Relaxed structures from a DFT study of interstitial Al in MgF2 (P42/mnm)

They can include metastable forms and reference structures, such as a clean host or a free molecule. Learned potentials proposed many of the starting structures, and made any amorphous part.

A periodic cell (AlF52Mg26, charge +3), relaxed in r2SCAN:
79
Lattice="9.2388 0 -3.0447 0 4.6194 -9.1341 4.6194 9.2388 0" pbc="T T T"
F 8.549 5.799 -10.981
F 9.956 8.059 -10.954
F 10.154 12.867 -10.676
Mg 6.691 6.933 -10.601
Mg 11.573 11.527 -10.643
F 8.314 10.148 -10.541
F 1.471 5.954 -9.17
F 10.679 6.052 -9.209
F 7.806 7.801 -9.226
F 10.672 10.531 -9.186
F 7.779 12.496 -9.151
F 12.451 12.535 -9.182
Mg 4.676 4.509 -9.132
Mg 9.323 4.61 -9.076
F 6.063 5.912 -9.128
F 3.187 7.86 -9.149
Mg 9.207 9.199 -9.07
Mg 4.609 9.303 -9.145
F 5.955 10.754 -9.136
Mg 4.769 13.417 -9.147
F 3.778 5.499 -7.663
F 8.363 5.555 -7.666
F 5.499 8.306 -7.674
Mg 11.569 11.519 -7.663
F 5.524 3.616 -7.598
Mg 6.924 6.92 -7.624
Mg 11.544 6.952 -7.591
F 10.088 8.248 -7.622
F 8.335 10.133 -7.613
F 3.735 10.175 -7.619
F 13.026 10.224 -7.636
Mg 6.991 11.529 -7.588
F 0.94 3.697 -7.526
Mg 2.564 6.938 -7.535
Mg 9.184 4.609 -6.161
F 10.677 10.527 -6.156
F 3.229 3.24 -6.085
F 7.81 3.183 -6.051
Mg 4.624 4.618 -6.108
F 10.666 5.936 -6.072
F 6.016 6 -6.129
F 3.201 7.94 -6.053
F 7.797 7.852 -6.117
F 12.442 7.944 -6.07
Mg 9.207 9.197 -6.093
Mg 4.67 9.27 -6.118
F 6.075 10.622 -6.097
Mg 6.687 2.302 -4.68
F 8.305 5.544 -4.696
Mg 2.336 2.304 -4.59
F 5.472 3.738 -4.555
F 3.729 5.615 -4.611
Mg 6.878 6.946 -4.628
Mg 11.548 6.941 -4.612
F 5.543 8.345 -4.59
F 10.141 8.288 -4.592
F 0.901 3.669 -4.534
F 8.379 10.158 -4.535
F 8.538 1.194 -4.316
F 9.943 3.46 -4.303
F 6.071 1.373 -3.066
Al 9.249 2.328 -3.073
F 3.202 3.312 -3.09
F 7.778 3.302 -3.055
Mg 4.582 4.72 -3.078
Mg 9.079 5.105 -3.059
F 6.095 5.978 -3.061
F 10.702 6.003 -3.063
F 7.933 7.697 -3.069
F 12.414 7.851 -3.058
Mg 9.274 9.162 -3.067
Mg 4.666 9.281 -3.136
F 1.457 1.43 -2.982
F 5.549 8.331 -1.654
Mg 2.578 2.298 -1.613
F 3.829 0.877 -1.533
F 5.431 3.728 -1.546
F 3.727 5.602 -1.534
Mg 6.929 6.929 -1.534

A periodic cell (AlF52Mg26, charge +3), relaxed in HSE06:
79
Lattice="9.2388 0 -3.0447 0 4.6194 -9.1341 4.6194 9.2388 0" pbc="T T T"
F 10.365 13.11 -10.823
F 8.175 5.5 -10.67
F 10.212 8.447 -10.685
Mg 7.003 7.13 -10.602
F 8.303 10.069 -10.625
Mg 11.6 11.357 -10.647
Mg 5.01 4.596 -9.168
Mg 9.259 4.666 -9.205
F 1.39 6.142 -9.159
F 10.638 6.094 -9.217
F 7.9 12.424 -9.161
F 12.519 12.426 -9.225
Al 2.143 4.583 -9.131
F 6.003 6.185 -9.149
F 3.308 7.771 -9.142
F 7.953 7.845 -9.089
Mg 4.664 9.218 -9.107
Mg 9.314 9.238 -9.104
F 6.012 10.676 -9.112
F 10.576 10.75 -9.124
F 3.419 5.311 -7.936
F 1.237 3.86 -7.801
F 8.296 5.521 -7.688
F 5.597 3.767 -7.587
Mg 7.006 6.991 -7.574
Mg 2.339 7.132 -7.559
F 5.651 8.409 -7.584
F 10.286 8.394 -7.594
F 3.68 9.975 -7.566
F 8.373 10.08 -7.587
F 12.936 10.094 -7.585
Mg 11.623 11.538 -7.626
Mg 6.957 11.339 -7.527
F 7.911 3.232 -6.154
Mg 9.215 4.688 -6.156
F 5.92 6.082 -6.155
F 3.255 3.16 -6.129
Mg 4.615 4.585 -6.063
F 10.576 6.102 -6.113
F 3.36 7.738 -6.058
Mg 9.343 9.242 -6.067
F 10.636 10.728 -6.08
F 7.961 7.805 -6.03
Mg 4.676 9.196 -6.024
F 5.952 10.687 -6.044
Mg 2.289 2.333 -4.563
Mg 6.958 2.484 -4.65
F 0.96 3.788 -4.621
F 5.56 3.78 -4.565
F 10.164 3.851 -4.601
F 3.64 5.451 -4.589
F 8.238 5.495 -4.595
Mg 11.557 6.77 -4.588
Mg 2.352 6.928 -4.551
Mg 6.894 6.921 -4.604
F 8.295 10.107 -4.583
F 12.806 10.136 -4.568
F 5.604 8.39 -4.476
F 10.41 8.498 -4.375
F 3.334 3.119 -3.064
F 7.884 3.205 -3.068
Mg 4.603 4.621 -3.06
Mg 9.201 4.666 -3.075
F 5.918 6.068 -3.087
Mg 9.039 9.237 -3.06
Mg 11.983 9.317 -3.067
F 1.398 1.46 -2.967
F 5.984 1.452 -3
F 10.558 6.066 -3.04
F 12.566 7.566 -3.036
F 7.868 7.729 -3.003
F 3.327 7.761 -2.952
Mg 4.62 9.274 -2.98
Mg 2.288 2.544 -1.571
Mg 6.895 6.715 -1.592
F 5.611 3.823 -1.531
F 3.645 5.373 -1.511
F 3.457 0.675 -1.289
F 5.853 8.484 -1.334

A periodic cell (AlF52Mg26, charge +2, net moment 1 μB), relaxed in HSE06:
79
Lattice="9.2388 0 -3.0447 0 4.6194 -9.1341 4.6194 9.2388 0" pbc="T T T"
Mg 7.002 7.02 -10.674
F 10.186 8.308 -10.686
F 8.597 10.223 -10.693
Mg 11.654 11.422 -10.677
F 9.841 12.679 -10.696
F 8.306 5.56 -10.636
Mg 9.254 4.601 -9.162
F 6.062 6.09 -9.201
F 3.225 7.72 -9.19
F 7.876 7.893 -9.152
F 10.66 10.633 -9.157
F 12.422 12.476 -9.224
F 1.372 6.026 -9.127
F 10.626 6.011 -9.142
Mg 4.612 9.023 -9.056
Mg 9.373 9.147 -9.096
Mg 4.701 4.792 -9.049
F 5.882 10.549 -9.002
F 8.03 12.465 -9.016
F 8.344 10.132 -7.692
F 12.921 10.151 -7.675
F 5.52 12.944 -7.682
F 5.583 3.771 -7.649
F 3.713 5.545 -7.596
F 8.35 5.52 -7.648
Mg 2.302 6.897 -7.596
Mg 7.005 6.922 -7.622
F 5.547 8.229 -7.568
F 10.215 8.299 -7.573
F 3.69 9.993 -7.618
Mg 6.893 11.499 -7.588
Mg 11.558 11.58 -7.645
F 3.196 3.202 -6.132
F 7.86 3.228 -6.13
Mg 4.611 4.593 -6.11
Mg 9.244 4.621 -6.13
F 6.035 5.981 -6.14
F 10.659 6.005 -6.079
F 3.231 7.787 -6.074
F 7.873 7.832 -6.098
Mg 4.64 9.165 -6.065
Mg 9.245 9.266 -6.149
F 5.992 10.6 -6.1
F 10.645 10.662 -6.14
F 8.325 10.198 -4.657
F 8.264 0.958 -4.575
Mg 2.263 2.306 -4.611
Mg 6.944 2.353 -4.623
F 5.501 3.634 -4.636
F 0.904 3.701 -4.599
F 10.194 3.674 -4.647
F 3.653 5.418 -4.58
F 8.365 5.519 -4.56
Mg 2.337 6.868 -4.571
Mg 6.91 6.879 -4.65
Mg 11.471 6.965 -4.595
F 10.208 8.435 -4.591
F 5.544 8.313 -4.512
F 5.893 5.912 -3.239
F 8.04 7.852 -3.231
Mg 9.287 9.445 -3.192
F 1.383 1.379 -3.091
F 7.862 3.271 -3.074
Mg 4.567 4.432 -3.15
Mg 9.351 4.524 -3.138
F 10.692 5.987 -3.088
F 12.472 7.806 -3.062
Mg 4.529 9.345 -3.093
Mg 9.154 0.108 -3.018
F 6.058 1.471 -3.018
F 3.227 3.089 -3.033
F 3.32 7.755 -3.009
Mg 5.46 6.669 -1.562
Al 8.151 7.287 -1.555
F 3.697 0.768 -1.543
Mg 2.26 2.213 -1.547
F 5.547 3.758 -1.547
F 3.835 5.587 -1.528
F 5.412 8.513 -1.522

A periodic cell (AlF52Mg26, charge +1), relaxed in HSE06:
79
Lattice="9.2388 0 -3.0447 0 4.6194 -9.1341 4.6194 9.2388 0" pbc="T T T"
Mg 6.989 7.049 -10.667
F 10.174 8.248 -10.688
F 8.794 10.256 -10.701
Mg 11.574 11.432 -10.666
F 9.895 12.726 -10.679
F 8.32 5.601 -10.625
Mg 9.242 4.593 -9.163
F 10.624 5.984 -9.156
F 6.081 6.095 -9.193
F 3.18 7.732 -9.196
F 12.421 12.48 -9.22
Mg 4.745 4.759 -9.064
F 1.393 5.951 -9.148
F 7.851 7.923 -9.148
Mg 9.36 9.171 -9.111
F 10.697 10.615 -9.093
Mg 4.547 9.047 -9.048
F 5.793 10.518 -8.898
F 8.194 12.436 -8.902
F 8.336 10.111 -7.668
F 12.953 10.178 -7.669
F 5.507 12.947 -7.672
F 5.668 3.828 -7.606
F 8.365 5.536 -7.644
F 3.745 5.559 -7.614
Mg 2.299 6.864 -7.612
Mg 6.994 6.935 -7.607
F 5.498 8.208 -7.575
F 10.166 8.276 -7.599
F 3.625 9.991 -7.586
Mg 6.912 11.514 -7.625
Mg 11.581 11.593 -7.633
F 3.195 3.201 -6.129
F 7.865 3.243 -6.121
Mg 4.617 4.607 -6.114
Mg 9.259 4.616 -6.125
F 6.043 6.005 -6.116
F 10.669 5.989 -6.067
F 3.213 7.78 -6.084
F 7.872 7.842 -6.098
Mg 4.631 9.168 -6.069
Mg 9.255 9.271 -6.144
F 6.005 10.593 -6.109
F 10.653 10.681 -6.147
F 8.283 1.034 -4.575
Mg 2.267 2.278 -4.617
Mg 6.936 2.386 -4.614
F 5.457 3.618 -4.631
F 10.173 3.628 -4.642
F 0.892 3.678 -4.599
F 3.595 5.4 -4.614
F 8.367 5.486 -4.582
Mg 2.298 6.865 -4.59
Mg 6.94 6.894 -4.6
Mg 11.536 6.999 -4.607
F 10.294 8.486 -4.646
F 8.362 10.208 -4.633
F 5.546 8.322 -4.526
F 5.805 5.88 -3.339
F 8.236 7.808 -3.342
Mg 4.513 4.453 -3.154
F 10.763 5.942 -3.151
Mg 9.351 9.405 -3.179
F 7.84 3.317 -3.057
Mg 9.368 4.54 -3.137
F 3.211 7.814 -3.121
Mg 4.509 9.314 -3.09
F 6.019 10.56 -3.083
Mg 9.111 0.09 -3.011
F 6.079 1.487 -3.016
F 3.178 3.11 -3.037
F 12.341 7.891 -2.979
Mg 2.263 2.177 -1.554
Mg 5.649 6.587 -1.558
Al 8.05 7.282 -1.556
F 3.756 0.823 -1.55
F 5.504 3.766 -1.541
F 3.861 5.644 -1.542
F 5.098 8.367 -1.51

A periodic cell (AlF52Mg26, charge +3), relaxed in DD-RSH-CAM:
79
Lattice="9.2388 0 -3.0447 0 4.6194 -9.1341 4.6194 9.2388 0" pbc="T T T"
F 10.337 13.113 -10.813
F 8.152 5.498 -10.664
F 10.173 8.42 -10.68
Mg 6.992 7.136 -10.598
F 8.329 10.082 -10.629
Mg 11.603 11.347 -10.645
Mg 5.025 4.619 -9.167
Mg 9.239 4.687 -9.188
F 1.442 6.135 -9.175
F 10.648 6.087 -9.22
F 7.901 12.422 -9.161
F 12.495 12.437 -9.221
Al 2.183 4.584 -9.142
F 6.037 6.177 -9.139
F 3.261 7.815 -9.145
F 7.923 7.865 -9.092
Mg 4.667 9.22 -9.105
Mg 9.309 9.23 -9.102
F 6.058 10.651 -9.108
F 10.619 10.707 -9.123
F 3.433 5.308 -7.977
F 1.29 3.868 -7.82
F 8.319 5.546 -7.671
F 5.58 3.769 -7.596
Mg 7.005 7 -7.571
Mg 2.317 7.134 -7.567
F 5.612 8.379 -7.583
F 10.248 8.37 -7.583
F 3.723 10.012 -7.572
F 8.391 10.092 -7.59
F 12.961 10.118 -7.594
Mg 11.621 11.538 -7.629
Mg 6.978 11.346 -7.524
F 7.878 3.248 -6.154
Mg 9.213 4.687 -6.153
F 3.259 3.16 -6.114
F 5.955 6.063 -6.145
F 10.614 6.07 -6.111
F 3.309 7.776 -6.069
Mg 9.33 9.255 -6.072
F 10.641 10.729 -6.092
Mg 4.641 4.566 -6.045
F 7.923 7.824 -6.025
Mg 4.674 9.199 -6.031
F 5.998 10.659 -6.048
Mg 6.949 2.481 -4.657
Mg 2.286 2.336 -4.564
F 0.927 3.776 -4.628
F 10.127 3.831 -4.599
F 3.681 5.475 -4.598
F 8.266 5.514 -4.595
Mg 11.56 6.768 -4.587
Mg 2.35 6.928 -4.553
Mg 6.89 6.916 -4.596
F 8.321 10.109 -4.557
F 12.778 10.128 -4.584
F 5.542 3.76 -4.549
F 5.568 8.37 -4.483
F 10.386 8.491 -4.37
F 3.279 3.166 -3.061
F 7.85 3.219 -3.07
Mg 4.601 4.63 -3.054
Mg 9.195 4.661 -3.075
F 5.956 6.039 -3.072
Mg 9.052 9.2 -3.061
Mg 11.984 9.329 -3.071
F 6.018 1.442 -3
F 1.402 1.462 -2.974
F 10.587 6.021 -3.04
F 12.493 7.577 -3.031
F 7.853 7.729 -3.011
F 3.299 7.777 -2.958
Mg 4.603 9.284 -3.001
Mg 2.264 2.552 -1.573
Mg 6.916 6.712 -1.587
F 5.573 3.795 -1.527
F 3.688 5.414 -1.508
F 3.478 0.651 -1.278
F 5.901 8.483 -1.325

A periodic cell (AlF52Mg26, charge +2, net moment 1 μB), relaxed in DD-RSH-CAM:
79
Lattice="9.2388 0 -3.0447 0 4.6194 -9.1341 4.6194 9.2388 0" pbc="T T T"
Mg 6.999 7.014 -10.676
F 10.18 8.301 -10.689
F 8.665 10.244 -10.697
Mg 11.671 11.393 -10.677
F 9.821 12.678 -10.69
F 8.314 5.559 -10.641
Mg 9.248 4.603 -9.162
F 6.07 6.091 -9.193
F 3.218 7.725 -9.183
F 7.876 7.884 -9.16
F 10.685 10.621 -9.152
F 12.427 12.453 -9.224
F 1.384 6.017 -9.143
F 10.627 6.012 -9.146
Mg 4.613 9.023 -9.052
Mg 9.376 9.144 -9.099
Mg 4.705 4.8 -9.036
F 5.859 10.554 -8.976
F 8.057 12.457 -9.033
F 8.35 10.121 -7.691
F 12.936 10.147 -7.668
F 5.515 12.954 -7.675
F 5.579 3.779 -7.644
F 3.714 5.54 -7.596
F 8.355 5.518 -7.647
Mg 2.297 6.889 -7.598
Mg 7.006 6.924 -7.62
F 5.546 8.231 -7.572
F 10.193 8.3 -7.58
F 3.701 9.975 -7.607
Mg 6.889 11.495 -7.58
Mg 11.56 11.577 -7.646
F 3.189 3.189 -6.131
F 7.851 3.229 -6.134
Mg 4.609 4.591 -6.11
Mg 9.244 4.62 -6.132
F 6.039 5.99 -6.138
F 10.661 6.012 -6.072
F 3.22 7.776 -6.074
F 7.863 7.826 -6.097
Mg 4.64 9.154 -6.061
Mg 9.243 9.27 -6.149
F 5.997 10.601 -6.096
F 10.648 10.673 -6.141
Mg 6.909 6.875 -4.65
F 8.324 10.195 -4.655
F 8.27 0.98 -4.575
Mg 2.255 2.303 -4.609
Mg 6.945 2.365 -4.626
F 5.498 3.649 -4.632
F 0.896 3.705 -4.6
F 10.182 3.674 -4.644
F 3.65 5.412 -4.593
F 8.368 5.506 -4.561
Mg 2.326 6.865 -4.573
Mg 11.476 6.988 -4.596
F 10.193 8.444 -4.598
F 5.54 8.319 -4.518
F 5.863 5.926 -3.256
Mg 4.561 4.444 -3.155
F 8.067 7.844 -3.21
Mg 9.291 9.457 -3.205
F 1.389 1.375 -3.076
F 7.861 3.271 -3.065
Mg 9.357 4.524 -3.141
F 10.715 5.982 -3.1
Mg 4.523 9.339 -3.089
Mg 9.147 0.106 -3.019
F 6.059 1.482 -3.03
F 3.213 3.104 -3.041
F 3.265 7.782 -3.032
F 12.436 7.815 -3.041
Mg 5.511 6.641 -1.555
Al 8.197 7.279 -1.553
F 3.736 0.788 -1.545
Mg 2.265 2.227 -1.55
F 5.527 3.748 -1.546
F 3.874 5.614 -1.532
F 5.304 8.468 -1.52

A periodic cell (AlF52Mg26, charge +1), relaxed in DD-RSH-CAM:
79
Lattice="9.2388 0 -3.0447 0 4.6194 -9.1341 4.6194 9.2388 0" pbc="T T T"
Mg 6.982 7.037 -10.668
F 10.181 8.254 -10.69
F 8.856 10.271 -10.701
Mg 11.589 11.416 -10.663
F 9.852 12.704 -10.676
F 8.315 5.586 -10.632
Mg 9.239 4.597 -9.162
F 1.391 5.968 -9.158
F 10.624 5.992 -9.159
F 6.084 6.091 -9.184
F 3.185 7.732 -9.188
F 7.858 7.902 -9.156
F 12.42 12.466 -9.214
Mg 4.74 4.757 -9.053
Mg 9.367 9.166 -9.112
F 10.715 10.612 -9.09
Mg 4.556 9.05 -9.042
F 5.761 10.536 -8.892
F 8.215 12.426 -8.924
F 8.346 10.1 -7.671
F 12.956 10.169 -7.662
F 5.502 12.962 -7.665
F 5.655 3.826 -7.601
F 3.744 5.548 -7.611
F 8.365 5.529 -7.643
Mg 2.299 6.861 -7.612
Mg 6.994 6.934 -7.602
F 5.505 8.221 -7.575
F 10.163 8.284 -7.605
F 3.632 9.978 -7.58
Mg 6.911 11.511 -7.63
Mg 11.579 11.591 -7.629
F 3.192 3.186 -6.134
F 7.86 3.24 -6.121
Mg 4.617 4.604 -6.113
Mg 9.257 4.616 -6.126
F 6.05 6.011 -6.113
F 10.67 5.998 -6.071
F 3.209 7.772 -6.086
F 7.866 7.832 -6.095
Mg 4.63 9.168 -6.067
Mg 9.255 9.269 -6.146
F 6.009 10.601 -6.11
F 10.656 10.688 -6.145
F 8.279 1.032 -4.574
Mg 2.264 2.28 -4.621
Mg 6.938 2.386 -4.616
F 5.468 3.635 -4.629
F 10.179 3.643 -4.639
F 0.889 3.687 -4.599
F 3.598 5.393 -4.624
F 8.373 5.479 -4.579
Mg 2.299 6.864 -4.594
Mg 6.935 6.892 -4.595
Mg 11.535 7.007 -4.611
F 10.273 8.481 -4.648
F 8.359 10.199 -4.636
F 5.538 8.333 -4.532
F 5.77 5.907 -3.339
F 8.249 7.804 -3.317
Mg 4.517 4.463 -3.161
F 10.773 5.949 -3.156
Mg 9.342 9.406 -3.191
F 1.396 1.342 -3.074
Mg 9.375 4.538 -3.138
F 3.186 7.819 -3.127
Mg 4.508 9.314 -3.09
Mg 9.11 0.088 -3.012
F 6.075 1.488 -3.025
F 3.178 3.116 -3.047
F 7.848 3.3 -3.048
F 12.328 7.881 -2.972
F 3.782 0.838 -1.55
Mg 2.273 2.191 -1.554
Mg 5.65 6.605 -1.553
Al 8.079 7.256 -1.554
F 5.487 3.754 -1.54
F 3.885 5.657 -1.546
F 5.043 8.361 -1.513

A periodic cell (AlF52Mg26, charge +3), relaxed in r2SCAN:
79
Lattice="9.2388 0 -3.0447 0 4.6194 -9.1341 4.6194 9.2388 0" pbc="T T T"
F 10.364 13.097 -10.827
F 8.193 5.513 -10.667
F 10.188 8.431 -10.684
Mg 7.003 7.134 -10.596
F 8.319 10.087 -10.625
Mg 11.602 11.36 -10.645
Mg 5.01 4.584 -9.164
Mg 9.258 4.667 -9.199
F 10.65 6.076 -9.216
F 1.379 6.159 -9.163
F 7.899 12.421 -9.164
F 12.5 12.446 -9.221
Al 2.126 4.59 -9.137
F 6.016 6.169 -9.148
F 3.293 7.783 -9.143
F 7.939 7.867 -9.085
Mg 4.664 9.219 -9.106
Mg 9.313 9.24 -9.102
F 6.025 10.662 -9.112
F 10.594 10.729 -9.12
F 3.419 5.314 -7.944
F 1.234 3.843 -7.794
F 8.312 5.537 -7.685
F 5.585 3.745 -7.582
Mg 7.008 6.993 -7.578
Mg 2.33 7.129 -7.56
F 5.627 8.383 -7.582
F 10.268 8.374 -7.589
F 3.706 10 -7.564
F 8.384 10.098 -7.589
F 12.952 10.113 -7.585
Mg 11.62 11.539 -7.623
Mg 6.953 11.342 -7.523
F 7.897 3.25 -6.157
Mg 9.218 4.685 -6.154
F 5.938 6.068 -6.157
F 3.248 3.176 -6.13
Mg 4.624 4.583 -6.059
F 10.596 6.078 -6.114
F 3.335 7.765 -6.058
Mg 9.336 9.247 -6.072
F 10.644 10.715 -6.077
F 7.943 7.823 -6.024
Mg 4.675 9.196 -6.026
F 5.97 10.662 -6.037
Mg 6.959 2.486 -4.652
Mg 2.293 2.331 -4.566
F 0.945 3.769 -4.624
F 5.544 3.762 -4.558
F 10.139 3.836 -4.6
F 3.657 5.473 -4.596
F 8.254 5.512 -4.598
Mg 11.559 6.776 -4.59
Mg 2.351 6.929 -4.552
Mg 6.891 6.917 -4.599
F 8.313 10.126 -4.576
F 12.824 10.15 -4.572
F 5.589 8.372 -4.476
F 10.408 8.494 -4.381
F 3.305 3.148 -3.068
F 7.869 3.217 -3.066
Mg 4.596 4.623 -3.061
Mg 9.198 4.665 -3.072
F 5.931 6.043 -3.093
Mg 9.054 9.238 -3.059
Mg 12.013 9.32 -3.069
F 1.413 1.442 -2.969
F 6.004 1.45 -2.998
F 10.572 6.054 -3.042
F 12.573 7.563 -3.035
F 7.863 7.739 -3.005
F 3.314 7.778 -2.956
Mg 4.62 9.275 -2.986
Mg 2.277 2.545 -1.572
Mg 6.891 6.712 -1.596
F 5.582 3.797 -1.533
F 3.668 5.398 -1.509
F 3.457 0.672 -1.288
F 5.846 8.466 -1.348

A periodic cell (AlF52Mg26, charge +2, atomic moments summing to 0.4 μB), relaxed in r2SCAN:
79
Lattice="9.2388 0 -3.0447 0 4.6194 -9.1341 4.6194 9.2388 0" pbc="T T T"
F 10.166 8.277 -10.706
F 10.155 12.974 -10.677
Mg 6.906 7.128 -10.583
F 8.37 10.073 -10.64
Mg 11.479 11.432 -10.646
F 8.194 5.619 -10.514
Mg 4.705 4.741 -9.159
F 1.663 5.957 -9.166
F 10.642 6.054 -9.191
F 3.255 7.878 -9.156
F 12.451 12.47 -9.219
F 7.523 12.734 -9.171
Al 5.826 13.508 -9.159
Mg 9.215 4.667 -9.098
F 5.993 6.159 -9.141
F 7.859 7.905 -9.095
Mg 9.328 9.166 -9.135
Mg 4.617 9.296 -9.138
F 10.624 10.613 -9.133
F 6.024 10.772 -9.148
F 5.483 3.71 -7.699
F 8.396 10.118 -7.662
F 12.947 10.181 -7.657
Mg 11.548 11.574 -7.67
F 3.721 5.552 -7.637
F 8.322 5.569 -7.617
Mg 2.417 7.019 -7.576
Mg 6.952 6.98 -7.594
F 10.195 8.327 -7.59
F 5.575 8.408 -7.64
F 3.706 10.136 -7.61
F 1.11 3.705 -7.476
Mg 7.015 11.383 -7.503
F 7.801 3.302 -6.19
F 3.278 3.175 -6.099
Mg 4.615 4.636 -6.125
Mg 9.231 4.626 -6.121
F 6.008 6.041 -6.136
F 10.623 6.001 -6.134
F 3.251 7.875 -6.062
F 7.886 7.86 -6.078
Mg 4.64 9.247 -6.094
Mg 9.29 9.253 -6.091
F 10.595 10.722 -6.132
F 6.04 10.612 -6.05
F 12.814 10.243 -4.768
Mg 6.883 2.487 -4.701
Mg 2.313 2.325 -4.564
F 0.907 3.714 -4.592
F 10.146 3.675 -4.597
F 5.498 3.765 -4.581
F 3.692 5.547 -4.62
F 8.308 5.493 -4.581
Mg 11.475 6.819 -4.614
Mg 2.324 6.935 -4.573
Mg 6.93 6.926 -4.63
F 5.547 8.34 -4.577
F 8.354 10.158 -4.567
F 10.25 8.393 -4.534
Mg 7.784 0.262 -3.077
F 6.146 1.327 -3.053
F 7.827 3.176 -3.074
F 3.251 3.254 -3.098
Mg 9.236 4.561 -3.086
Mg 4.577 4.68 -3.095
F 6.017 5.997 -3.126
F 10.574 5.959 -3.063
F 7.903 7.744 -3.073
F 12.334 7.653 -3.05
Mg 9.166 9.212 -3.074
Mg 4.596 9.276 -3.125
F 1.427 1.407 -3.021
F 3.246 7.817 -3.006
Mg 6.994 6.736 -1.663
F 5.735 8.314 -1.706
F 3.755 0.949 -1.566
Mg 2.397 2.415 -1.591
F 5.534 3.826 -1.553
F 3.698 5.529 -1.541
